ZrTiSe3S3 (Pm)

This crystal was derived from ZrS3 (P21/m) by replacing 50% of the Zr by Ti in an ordered pattern, then replacing 50% of the S by Se in an ordered pattern.

Structure relaxed by r2SCAN+D3(BJ) in our DFT code. Relaxed separately: the hybrid HSE06+D3(BJ) (our DFT code) and rVV10 (our DFT code).

Computing times, on virtual CPUs of a shared AMD EPYC server
Method | k-points | One run
r2SCAN+D3(BJ) (our DFT code) | 7×10×4 | 2 min on 1 CPU
r2SCAN+D3(BJ) (VASP) | 7×10×4 | not given
rVV10 (our DFT code) | 7×10×4 | 1.7 min on 1 CPU
SCAN+rVV10 (VASP) | 7×10×4 | not given
r2SCAN+D3(BJ)-ATM (our DFT code) | 7×10×4 | 75 s on 2 CPUs
DD-r2SCANH (our DFT code) | 4×6×2 | 66 s on 2 CPUs
HSE06+D3(BJ) (our DFT code) | 3×4×2 | 90 s on 1 CPU
One run is the wall time to compute the 8-atom cell from scratch, at fixed geometry with those k-points, plus any analysis of its bands, orbitals and charges, which differs between methods. One run of DD-r2SCANH (our DFT code) leaves out the run for its permittivity. Semilocal runs correct the energies, forces and stresses of HSE06+D3(BJ) (our DFT code) for a coarse k-mesh, and a single run's time leaves them out.

The formation energy's elemental references include the S8 molecule. HSE06+D3(BJ) (our DFT code): In tests on layered crystals, this functional made a layer's own lattice about 1% too small, and put the layers about 3% too close. The HSE06+D3(BJ) k-mesh is coarse, which can put its gap about 0.05 eV off.

Property | r2SCAN+D3(BJ) | HSE06+D3(BJ) | rVV10
Band gap (eV) | 0.75 | 1.06 | 0.42
Formation energy (eV/atom) | −1.227 | −1.251 | −1.065
Volume per atom (Å³) | 21.15 | 19.86 | 21.90
Bulk modulus (GPa) | n/a | n/a | 41
Harmonic-mean electron mass (m_e) | n/a | 0.362 | 0.458
Harmonic-mean hole mass (m_e) | 0.52 | 0.48 | 0.50

In r2SCAN+D3(BJ) the gap is indirect; the valence edge is mainly Se p and S p; the conduction edge is mainly Ti d. LDA in the program VASP disagrees on the band gap, giving 0.08 eV. The tight-binding model GFN1-xTB has no result, as it relaxes the crystal to another structure.

At 0 K, r2SCAN+D3(BJ) finds no imaginary vibration at the zone centre. Its r2SCAN+D3(BJ) energy of mixing from ZrTiS6 and ZrTiSe6 in the Pm structure is +8 meV/atom.

The crystal is monoclinic (Pm). Its primitive cell in POSCAR format:
ZrTiSe3S3
1.0
0 -0.6794 5.1647
3.5902 0 0
0 9.1376 -0.1093
S Se Ti Zr
3 3 1 1
Direct
0.0472 0.75 0.8168
0.9605 0.25 0.1922
0.732 0.75 0.4433
0.6329 0.75 0.8494
0.3682 0.25 0.1603
0.2629 0.25 0.546
0.2076 0.75 0.34
0.7887 0.25 0.652